Relaxed structures: LiAlO2

In LiAlO2, every Li atom was replaced by Na or Ag. Each began in the structure of LiAlO2, and the atoms and the lattice relaxed within its symmetry.

LiAlO2 (R-3m), relaxed in PBEsol (SIESTA):
{"group": "R-3m", "cell": {"a": 2.814, "c": 14.284}, "sites": [["Al", "3b", 0, 0, 0.5], ["Li", "3a", 0, 0, 0], ["O", "6c", 0, 0, 0.2389]]}

NaAlO2 (R-3m), relaxed in LDA (VASP):
{"group": "R-3m", "cell": {"a": 2.848, "c": 15.649}, "sites": [["Al", "3b", 0, 0, 0.5], ["Na", "3a", 0, 0, 0], ["O", "6c", 0, 0, 0.2304]]}

AgAlO2 (R-3m), unstable to distortion according to a learned potential, relaxed in LDA (VASP):
{"group": "R-3m", "cell": {"a": 2.831, "c": 17.397}, "sites": [["Ag", "3a", 0, 0, 0], ["Al", "3b", 0, 0, 0.5], ["O", "6c", 0, 0, 0.2227]]}

AgAlO2 (R-3m), unstable to distortion according to a learned potential, relaxed in PBEsol (SIESTA):
{"group": "R-3m", "cell": {"a": 2.871, "c": 17.491}, "sites": [["Ag", "3a", 0, 0, 0], ["Al", "3b", 0, 0, 0.5], ["O", "6c", 0, 0, 0.223]]}
